Relaxed structures: Mo4STe7

In Mo4STe7, every Mo atom was replaced by Ti, Zr or W. Each began in the structure of Mo4STe7, and the atoms and the lattice relaxed within its symmetry.

Mo4STe7 (P3m1), relaxed in rVV10 (our DFT code):
{"group": "P3m1", "cell": {"a": 3.549, "c": 27.988}, "sites": [["Mo", "1b", "1/3", "2/3", 0.1329], ["Mo", "1b", "1/3", "2/3", 0.6211], ["Mo", "1c", "2/3", "1/3", 0.3637], ["Mo", "1c", "2/3", "1/3", 0.877], ["S", "1b", "1/3", "2/3", 0.3125], ["Te", "1b", "1/3", "2/3", 0.4305], ["Te", "1b", "1/3", "2/3", 0.8112], ["Te", "1b", "1/3", "2/3", 0.943], ["Te", "1c", "2/3", "1/3", 0.0671], ["Te", "1c", "2/3", "1/3", 0.1988], ["Te", "1c", "2/3", "1/3", 0.5553], ["Te", "1c", "2/3", "1/3", 0.687]]}

Mo4STe7 (P3m1), relaxed in BEEF-vdW (VASP):
{"group": "P3m1", "cell": {"a": 3.52, "c": 28.897}, "sites": [["Mo", "1b", "1/3", "2/3", 0.1309], ["Mo", "1b", "1/3", "2/3", 0.6218], ["Mo", "1c", "2/3", "1/3", 0.3658], ["Mo", "1c", "2/3", "1/3", 0.8764], ["S", "1b", "1/3", "2/3", 0.3162], ["Te", "1b", "1/3", "2/3", 0.4301], ["Te", "1b", "1/3", "2/3", 0.8131], ["Te", "1b", "1/3", "2/3", 0.94], ["Te", "1c", "2/3", "1/3", 0.0675], ["Te", "1c", "2/3", "1/3", 0.1944], ["Te", "1c", "2/3", "1/3", 0.5585], ["Te", "1c", "2/3", "1/3", 0.6854]]}

Ti4STe7 (P3m1), relaxed in rVV10 (our DFT code):
{"group": "P3m1", "cell": {"a": 3.751, "c": 26.966}, "sites": [["S", "1b", "1/3", "2/3", 0.315], ["Te", "1b", "1/3", "2/3", 0.4316], ["Te", "1b", "1/3", "2/3", 0.8104], ["Te", "1b", "1/3", "2/3", 0.9432], ["Te", "1c", "2/3", "1/3", 0.0673], ["Te", "1c", "2/3", "1/3", 0.2002], ["Te", "1c", "2/3", "1/3", 0.5541], ["Te", "1c", "2/3", "1/3", 0.6868], ["Ti", "1b", "1/3", "2/3", 0.1339], ["Ti", "1b", "1/3", "2/3", 0.6205], ["Ti", "1c", "2/3", "1/3", 0.3601], ["Ti", "1c", "2/3", "1/3", 0.8769]]}

Ti4STe7 (P3m1), relaxed in BEEF-vdW (VASP):
{"group": "P3m1", "cell": {"a": 3.731, "c": 28.105}, "sites": [["S", "1b", "1/3", "2/3", 0.3194], ["Te", "1b", "1/3", "2/3", 0.4312], ["Te", "1b", "1/3", "2/3", 0.8125], ["Te", "1b", "1/3", "2/3", 0.94], ["Te", "1c", "2/3", "1/3", 0.0681], ["Te", "1c", "2/3", "1/3", 0.1956], ["Te", "1c", "2/3", "1/3", 0.5571], ["Te", "1c", "2/3", "1/3", 0.6845], ["Ti", "1b", "1/3", "2/3", 0.1319], ["Ti", "1b", "1/3", "2/3", 0.6207], ["Ti", "1c", "2/3", "1/3", 0.3627], ["Ti", "1c", "2/3", "1/3", 0.8763]]}

Ti4STe7 (P3m1), relaxed in r2SCAN+rVV10 (our DFT code):
{"group": "P3m1", "cell": {"a": 3.702, "c": 27.102}, "sites": [["S", "1b", "1/3", "2/3", 0.3159], ["Te", "1b", "1/3", "2/3", 0.431], ["Te", "1b", "1/3", "2/3", 0.8115], ["Te", "1b", "1/3", "2/3", 0.942], ["Te", "1c", "2/3", "1/3", 0.0677], ["Te", "1c", "2/3", "1/3", 0.1983], ["Te", "1c", "2/3", "1/3", 0.5556], ["Te", "1c", "2/3", "1/3", 0.6861], ["Ti", "1b", "1/3", "2/3", 0.133], ["Ti", "1b", "1/3", "2/3", 0.6209], ["Ti", "1c", "2/3", "1/3", 0.3613], ["Ti", "1c", "2/3", "1/3", 0.8768]]}

Zr4STe7 (P3m1), relaxed in BEEF-vdW (VASP):
{"group": "P3m1", "cell": {"a": 3.903, "c": 29.005}, "sites": [["S", "1b", "1/3", "2/3", 0.3177], ["Te", "1b", "1/3", "2/3", 0.4319], ["Te", "1b", "1/3", "2/3", 0.8115], ["Te", "1b", "1/3", "2/3", 0.9412], ["Te", "1c", "2/3", "1/3", 0.0661], ["Te", "1c", "2/3", "1/3", 0.1957], ["Te", "1c", "2/3", "1/3", 0.557], ["Te", "1c", "2/3", "1/3", 0.6867], ["Zr", "1b", "1/3", "2/3", 0.1309], ["Zr", "1b", "1/3", "2/3", 0.6218], ["Zr", "1c", "2/3", "1/3", 0.3632], ["Zr", "1c", "2/3", "1/3", 0.8763]]}

Zr4STe7 (P3m1), relaxed in r2SCAN+rVV10 (our DFT code):
{"group": "P3m1", "cell": {"a": 3.882, "c": 27.675}, "sites": [["S", "1b", "1/3", "2/3", 0.3132], ["Te", "1b", "1/3", "2/3", 0.4319], ["Te", "1b", "1/3", "2/3", 0.81], ["Te", "1b", "1/3", "2/3", 0.9441], ["Te", "1c", "2/3", "1/3", 0.0664], ["Te", "1c", "2/3", "1/3", 0.2005], ["Te", "1c", "2/3", "1/3", 0.5538], ["Te", "1c", "2/3", "1/3", 0.6879], ["Zr", "1b", "1/3", "2/3", 0.1334], ["Zr", "1b", "1/3", "2/3", 0.6208], ["Zr", "1c", "2/3", "1/3", 0.361], ["Zr", "1c", "2/3", "1/3", 0.8771]]}

W4STe7 (P3m1), relaxed in BEEF-vdW (VASP):
{"group": "P3m1", "cell": {"a": 3.516, "c": 29.03}, "sites": [["S", "1b", "1/3", "2/3", 0.3169], ["Te", "1b", "1/3", "2/3", 0.4306], ["Te", "1b", "1/3", "2/3", 0.8129], ["Te", "1b", "1/3", "2/3", 0.9398], ["Te", "1c", "2/3", "1/3", 0.0668], ["Te", "1c", "2/3", "1/3", 0.1937], ["Te", "1c", "2/3", "1/3", 0.5586], ["Te", "1c", "2/3", "1/3", 0.6856], ["W", "1b", "1/3", "2/3", 0.1302], ["W", "1b", "1/3", "2/3", 0.622], ["W", "1c", "2/3", "1/3", 0.3664], ["W", "1c", "2/3", "1/3", 0.8763]]}

Ti4STe7 (P3m1), held on the lattice of Mo4STe7, relaxed in rVV10 (our DFT code):
{"group": "P3m1", "cell": {"a": 3.549, "c": 27.981}, "sites": [["S", "1b", "1/3", "2/3", 0.3137], ["Te", "1b", "1/3", "2/3", 0.4307], ["Te", "1b", "1/3", "2/3", 0.8103], ["Te", "1b", "1/3", "2/3", 0.9443], ["Te", "1c", "2/3", "1/3", 0.0667], ["Te", "1c", "2/3", "1/3", 0.2007], ["Te", "1c", "2/3", "1/3", 0.5538], ["Te", "1c", "2/3", "1/3", 0.6879], ["Ti", "1b", "1/3", "2/3", 0.1338], ["Ti", "1b", "1/3", "2/3", 0.6206], ["Ti", "1c", "2/3", "1/3", 0.3603], ["Ti", "1c", "2/3", "1/3", 0.8773]]}

Ti4STe7 (P3m1), held on the lattice of Mo4STe7, relaxed in BEEF-vdW (VASP):
{"group": "P3m1", "cell": {"a": 3.52, "c": 28.875}, "sites": [["S", "1b", "1/3", "2/3", 0.3165], ["Te", "1b", "1/3", "2/3", 0.4297], ["Te", "1b", "1/3", "2/3", 0.8119], ["Te", "1b", "1/3", "2/3", 0.9419], ["Te", "1c", "2/3", "1/3", 0.0673], ["Te", "1c", "2/3", "1/3", 0.1973], ["Te", "1c", "2/3", "1/3", 0.5564], ["Te", "1c", "2/3", "1/3", 0.6864], ["Ti", "1b", "1/3", "2/3", 0.1324], ["Ti", "1b", "1/3", "2/3", 0.6213], ["Ti", "1c", "2/3", "1/3", 0.3619], ["Ti", "1c", "2/3", "1/3", 0.8769]]}

Ti4STe7 (P3m1), held on the lattice of Mo4STe7, relaxed in r2SCAN+rVV10 (our DFT code):
{"group": "P3m1", "cell": {"a": 3.494, "c": 27.91}, "sites": [["S", "1b", "1/3", "2/3", 0.3142], ["Te", "1b", "1/3", "2/3", 0.4304], ["Te", "1b", "1/3", "2/3", 0.811], ["Te", "1b", "1/3", "2/3", 0.9433], ["Te", "1c", "2/3", "1/3", 0.0668], ["Te", "1c", "2/3", "1/3", 0.1992], ["Te", "1c", "2/3", "1/3", 0.5551], ["Te", "1c", "2/3", "1/3", 0.6875], ["Ti", "1b", "1/3", "2/3", 0.1331], ["Ti", "1b", "1/3", "2/3", 0.6212], ["Ti", "1c", "2/3", "1/3", 0.3612], ["Ti", "1c", "2/3", "1/3", 0.8771]]}
